Relaxed structures: CuZr

Biaxial strain was applied to CuZr in the (111) plane. Positive strain is tensile. The atoms and the rest of the lattice relaxed, so that the only stress is the imposed one.

CuZr (Pm-3m), unstable to distortion according to a learned potential, relaxed in PBEsol (CP2K):
{"group": "Pm-3m", "cell": {"a": 3.236}, "sites": [["Cu", "1a", 0, 0, 0], ["Zr", "1b", 0.5, 0.5, 0.5]]}

CuZr (Pm-3m), -1.5% biaxial strain in the (111) plane, relaxed in LDA (Quantum ESPRESSO) (doubtful):
{"group": "R-3m", "cell": {"a": 4.446, "c": 5.615}, "sites": [["Cu", "3a", 0, 0, 0], ["Zr", "3b", 0, 0, 0.5]]}

CuZr (Pm-3m), -1.5% biaxial strain in the (111) plane, relaxed in PBE (VASP):
{"group": "R-3m", "cell": {"a": 4.558, "c": 5.756}, "sites": [["Cu", "3a", 0, 0, 0], ["Zr", "3b", 0, 0, 0.5]]}

CuZr (Pm-3m), -1.5% biaxial strain in the (111) plane, relaxed in PBEsol (CP2K):
{"group": "R-3m", "cell": {"a": 4.507, "c": 5.699}, "sites": [["Cu", "3a", 0, 0, 0], ["Zr", "3b", 0, 0, 0.5]]}

CuZr (Pm-3m), +1.5% biaxial strain in the (111) plane, relaxed in LDA (Quantum ESPRESSO) (doubtful):
{"group": "R-3m", "cell": {"a": 4.581, "c": 5.447}, "sites": [["Cu", "3a", 0, 0, 0], ["Zr", "3b", 0, 0, 0.5]]}

CuZr (Pm-3m), +1.5% biaxial strain in the (111) plane, relaxed in PBE (VASP):
{"group": "R-3m", "cell": {"a": 4.697, "c": 5.59}, "sites": [["Cu", "3a", 0, 0, 0], ["Zr", "3b", 0, 0, 0.5]]}

CuZr (Pm-3m), +1.5% biaxial strain in the (111) plane, relaxed in PBEsol (CP2K):
{"group": "R-3m", "cell": {"a": 4.645, "c": 5.524}, "sites": [["Cu", "3a", 0, 0, 0], ["Zr", "3b", 0, 0, 0.5]]}

CuZr (Pm-3m), +3% biaxial strain in the (111) plane, relaxed in LDA (Quantum ESPRESSO) (doubtful):
{"group": "R-3m", "cell": {"a": 4.649, "c": 5.372}, "sites": [["Cu", "3a", 0, 0, 0], ["Zr", "3b", 0, 0, 0.5]]}

CuZr (Pm-3m), +3% biaxial strain in the (111) plane, relaxed in PBE (VASP):
{"group": "R-3m", "cell": {"a": 4.766, "c": 5.519}, "sites": [["Cu", "3a", 0, 0, 0], ["Zr", "3b", 0, 0, 0.5]]}

CuZr (Pm-3m), +3% biaxial strain in the (111) plane, relaxed in r2SCAN (VASP):
{"group": "R-3m", "cell": {"a": 4.742, "c": 5.473}, "sites": [["Cu", "3a", 0, 0, 0], ["Zr", "3b", 0, 0, 0.5]]}

CuZr (Pm-3m), +3% biaxial strain in the (111) plane, relaxed in PBEsol (CP2K):
{"group": "R-3m", "cell": {"a": 4.713, "c": 5.45}, "sites": [["Cu", "3a", 0, 0, 0], ["Zr", "3b", 0, 0, 0.5]]}

CuZr (Pm-3m), +3% biaxial strain in the (111) plane, other dimensions held, relaxed in LDA (Quantum ESPRESSO) (doubtful):
{"group": "R-3m", "cell": {"a": 4.649, "c": 5.528}, "sites": [["Cu", "3a", 0, 0, 0], ["Zr", "3b", 0, 0, 0.5]]}

CuZr (Pm-3m), +3% biaxial strain in the (111) plane, other dimensions held, relaxed in PBE (VASP):
{"group": "R-3m", "cell": {"a": 4.766, "c": 5.667}, "sites": [["Cu", "3a", 0, 0, 0], ["Zr", "3b", 0, 0, 0.5]]}

CuZr (Pm-3m), +3% biaxial strain in the (111) plane, other dimensions held, relaxed in PBEsol (CP2K):
{"group": "R-3m", "cell": {"a": 4.713, "c": 5.605}, "sites": [["Cu", "3a", 0, 0, 0], ["Zr", "3b", 0, 0, 0.5]]}
